Hf3S (P6322)

This crystal was built from Zr3O (P6322) by replacing O by S, then replacing Zr by Hf.

We optimised the atoms and lattice with plane-wave PBEsol in our DFT code, keeping the symmetry. For comparison we relaxed it with the machine-learned potential SevenNet-0, r2SCAN (our DFT code) and mBEEF (VASP).

Computing times, on virtual CPUs of a shared AMD EPYC server
Method | k-points | One run
PBEsol (our DFT code) | 8×8×7 | 67 s on 1 CPU
r2SCAN (our DFT code) | 8×8×7 | 77 s on 1 CPU
mBEEF (VASP) | 8×8×7 | not given
HISS+SOC (our DFT code) | 5×5×4 | 3.4 min on 12 CPUs
HSE06 (VASP) | 5×5×4 | not given
SevenNet-0 | n/a | under 1 s on 1 CPU
One run is the wall time to compute the 8-atom cell from scratch, at fixed geometry with those k-points, plus any analysis of its bands, orbitals and charges, which differs between methods.

The formation energy's elemental references include the S8 molecule. mBEEF is a meta-GGA that was fitted to molecules, solids and adsorption together. The density of states is a broadened average over interpolated bands, and can be 20% or more from the value at the Fermi level itself.

The crystal is hexagonal (P6322). Its primitive cell in POSCAR format:
Hf3S
1.0
5.7759 0 0
-2.8879 5.0021 0
0 0 5.5826
S Hf
2 6
Direct
0.3333 0.6667 0.25
0.6667 0.3333 0.75
0.3158 0 0
0.3158 0.3158 0.5
0 0.3158 0
0.6842 0 0.5
0.6842 0.6842 0
0 0.6842 0.5

Property | PBEsol | SevenNet-0 | r2SCAN | mBEEF
Formation energy (eV/atom) | −0.698 | −0.666 | −0.706 | −0.624
Volume per atom (Å³) | 20.16 | 20.60 | 20.67 | 20.05
Bulk modulus (GPa) | 134 | n/a | 132 | n/a
Density of states at E_F (states/eV per atom) | 0.54 | n/a | 0.54 | 0.51
Shear modulus (GPa) | 46 | n/a | 46 | n/a
Debye temperature from elasticity (K) | 244 | n/a | 244 | n/a
Highest phonon at Γ (cm⁻¹) | 434 | 297 | 420 | n/a

It has no band gap in PBEsol, and the states at the Fermi level are mainly Hf d.

At 0 K, PBEsol finds no imaginary vibration at the zone centre, though SevenNet-0 finds it unstable against strain.